Relaxed structures: Rh2CuSn

Biaxial strain was applied to Rh2CuSn in the (001) plane. Positive strain is tensile. The atoms and the rest of the lattice relaxed, so that the only stress is the imposed one.

Rh2CuSn (Fm-3m), +1.2% biaxial strain in the (001) plane, relaxed in PBE (VASP):
{"group": "I4/mmm", "cell": {"a": 4.45, "c": 6.119}, "sites": [["Cu", "2a", 0, 0, 0], ["Rh", "4d", 0, 0.5, 0.25], ["Sn", "2b", 0, 0, 0.5]]}

Rh2CuSn (Fm-3m), +1.2% biaxial strain in the (001) plane, relaxed in LDA (GPAW):
{"group": "I4/mmm", "cell": {"a": 4.355, "c": 5.987}, "sites": [["Cu", "2a", 0, 0, 0], ["Rh", "4d", 0, 0.5, 0.25], ["Sn", "2b", 0, 0, 0.5]]}

Rh2CuSn (Fm-3m), +1.2% biaxial strain in the (001) plane, relaxed in r2SCAN (VASP):
{"group": "I4/mmm", "cell": {"a": 4.41, "c": 6.066}, "sites": [["Cu", "2a", 0, 0, 0], ["Rh", "4d", 0, 0.5, 0.25], ["Sn", "2b", 0, 0, 0.5]]}

Rh2CuSn (Fm-3m), +1.2% biaxial strain in the (001) plane, relaxed in PBEsol (SIESTA):
{"group": "I4/mmm", "cell": {"a": 4.405, "c": 6.058}, "sites": [["Cu", "2a", 0, 0, 0], ["Rh", "4d", 0, 0.5, 0.25], ["Sn", "2b", 0, 0, 0.5]]}

Rh2CuSn (Fm-3m), +2.4% biaxial strain in the (001) plane, relaxed in PBE (VASP):
{"group": "I4/mmm", "cell": {"a": 4.502, "c": 6.033}, "sites": [["Cu", "2a", 0, 0, 0], ["Rh", "4d", 0, 0.5, 0.25], ["Sn", "2b", 0, 0, 0.5]]}

Rh2CuSn (Fm-3m), +2.4% biaxial strain in the (001) plane, relaxed in LDA (GPAW):
{"group": "I4/mmm", "cell": {"a": 4.406, "c": 5.899}, "sites": [["Cu", "2a", 0, 0, 0], ["Rh", "4d", 0, 0.5, 0.25], ["Sn", "2b", 0, 0, 0.5]]}

Rh2CuSn (Fm-3m), +2.4% biaxial strain in the (001) plane, relaxed in r2SCAN (VASP):
{"group": "I4/mmm", "cell": {"a": 4.462, "c": 5.982}, "sites": [["Cu", "2a", 0, 0, 0], ["Rh", "4d", 0, 0.5, 0.25], ["Sn", "2b", 0, 0, 0.5]]}

Rh2CuSn (Fm-3m), +2.4% biaxial strain in the (001) plane, relaxed in PBEsol (SIESTA):
{"group": "I4/mmm", "cell": {"a": 4.458, "c": 5.968}, "sites": [["Cu", "2a", 0, 0, 0], ["Rh", "4d", 0, 0.5, 0.25], ["Sn", "2b", 0, 0, 0.5]]}

Rh2CuSn (Fm-3m), +3.6% biaxial strain in the (001) plane, relaxed in PBE (VASP):
{"group": "I4/mmm", "cell": {"a": 4.555, "c": 5.957}, "sites": [["Cu", "2a", 0, 0, 0], ["Rh", "4d", 0, 0.5, 0.25], ["Sn", "2b", 0, 0, 0.5]]}

Rh2CuSn (Fm-3m), +3.6% biaxial strain in the (001) plane, relaxed in LDA (GPAW):
{"group": "I4/mmm", "cell": {"a": 4.458, "c": 5.82}, "sites": [["Cu", "2a", 0, 0, 0], ["Rh", "4d", 0, 0.5, 0.25], ["Sn", "2b", 0, 0, 0.5]]}

Rh2CuSn (Fm-3m), +3.6% biaxial strain in the (001) plane, relaxed in r2SCAN (VASP):
{"group": "I4/mmm", "cell": {"a": 4.515, "c": 5.907}, "sites": [["Cu", "2a", 0, 0, 0], ["Rh", "4d", 0, 0.5, 0.25], ["Sn", "2b", 0, 0, 0.5]]}

Rh2CuSn (Fm-3m), +3.6% biaxial strain in the (001) plane, relaxed in PBEsol (SIESTA):
{"group": "I4/mmm", "cell": {"a": 4.51, "c": 5.897}, "sites": [["Cu", "2a", 0, 0, 0], ["Rh", "4d", 0, 0.5, 0.25], ["Sn", "2b", 0, 0, 0.5]]}

Rh2CuSn (Fm-3m), +3.6% biaxial strain in the (001) plane, other dimensions held, relaxed in PBE (VASP):
{"group": "I4/mmm", "cell": {"a": 4.555, "c": 6.218}, "sites": [["Cu", "2a", 0, 0, 0], ["Rh", "4d", 0, 0.5, 0.25], ["Sn", "2b", 0, 0, 0.5]]}

Rh2CuSn (Fm-3m), +3.6% biaxial strain in the (001) plane, other dimensions held, relaxed in LDA (GPAW):
{"group": "I4/mmm", "cell": {"a": 4.458, "c": 6.086}, "sites": [["Cu", "2a", 0, 0, 0], ["Rh", "4d", 0, 0.5, 0.25], ["Sn", "2b", 0, 0, 0.5]]}

Rh2CuSn (Fm-3m), +3.6% biaxial strain in the (001) plane, other dimensions held, relaxed in r2SCAN (VASP):
{"group": "I4/mmm", "cell": {"a": 4.515, "c": 6.163}, "sites": [["Cu", "2a", 0, 0, 0], ["Rh", "4d", 0, 0.5, 0.25], ["Sn", "2b", 0, 0, 0.5]]}

Rh2CuSn (Fm-3m), +3.6% biaxial strain in the (001) plane, other dimensions held, relaxed in PBEsol (SIESTA):
{"group": "I4/mmm", "cell": {"a": 4.51, "c": 6.156}, "sites": [["Cu", "2a", 0, 0, 0], ["Rh", "4d", 0, 0.5, 0.25], ["Sn", "2b", 0, 0, 0.5]]}
